RbMgInF4 (I4mm)

RbMgInF4 was modelled from KMgTlF4 (I4mm) by replacing K by Rb, then replacing Tl by In.

r2SCAN: meta-GGA DFT (our DFT code), gave the structure
HSE06: hybrid DFT (our DFT code), at the r2SCAN geometry
PBEsol: plane-wave DFT (our DFT code), relaxed for itself
RPA@r2SCAN: random-phase approximation (VASP), at the r2SCAN geometry

Computing times, on virtual CPUs of a shared AMD EPYC server
Method | k-points | One run
r2SCAN (our DFT code) | 6×6×6 | 30 s on 1 CPU
PBEsol (our DFT code) | 6×6×6 | 18 s on 1 CPU
TASK (VASP) | 6×6×6 | not given
HSE12 (VASP) | 4×4×4 | not given
HSE06 (our DFT code) | 4×4×4 | 39 s on 1 CPU
RPA@r2SCAN (VASP) | n/a | not given
HSE06+BSE (VASP) | 5×5×5 | not given
One run is the wall time to compute the 7-atom cell from scratch, at fixed geometry with those k-points, plus any analysis of its bands, orbitals and charges, which differs between methods. The time of a method with +BSE in its name includes its semilocal bands and screening, but not the run whose gap it borrows. The RPA's time for a cell covers about twenty starts of its program, on the primitive cell and several k-meshes, which count as one run.

The RPA's numerical error is about 5 meV per atom in a crystal with a clear gap and 15 in one without, or at times three times that, so it doesn't resolve smaller differences.

The crystal is tetragonal, I4mm (No. 107), with a = 3.999 Å, c = 14.468 Å. Its sites are F 2a (0, 0, 0.4858), 2a (0, 0, 0.2144), 4b (0, 1/2, 0.3468); Mg 2a (0, 0, 0.3519); Rb 2a (0, 0, 0.0107); In 2a (0, 0, 0.7149). Mg has 6 F at 1.94 to 2.00 Å; In has 8 F at 2.76 to 2.83 Å.

Property | Method and value
Band gap (eV) | r2SCAN gives 3.56, HSE06 gives 4.14, PBEsol gives 3.12
Formation energy (eV/atom) | r2SCAN gives −2.988, PBEsol gives −2.743, RPA@r2SCAN gives −2.958
Volume per atom (Å³) | r2SCAN gives 16.53, PBEsol gives 16.30
Harmonic-mean electron mass (m_e) | r2SCAN gives 0.606, PBEsol gives 0.593
Harmonic-mean hole mass (m_e) | r2SCAN gives 1.07, PBEsol gives 1.00
Long-wavelength refractive index | r2SCAN gives 1.69, PBEsol gives 1.74
Highest TO phonon at Γ (cm⁻¹) | r2SCAN gives 472, PBEsol gives 452

In r2SCAN the gap is direct; the valence edge is mainly In s and F p; the conduction edge is mainly In p. Excitons were added by the Bethe-Salpeter equation (HSE06+BSE, in VASP), on PBEsol bands moved rigidly to the gap of HSE06. The equation's k-mesh and limited bands can put its refractive index 5% off, or 10% near the absorption edge. HSE06's gap is often 1 to 3 eV too narrow in a wide-gap crystal, and about 1 eV in a thin film, which puts the excitons too low by as much, and an index up to 15% too high. In HSE06+BSE, the mean refractive index at 589 nm is 1.99.

At 0 K, r2SCAN finds it unstable, with imaginary vibration at the zone centre (down to 65i cm⁻¹).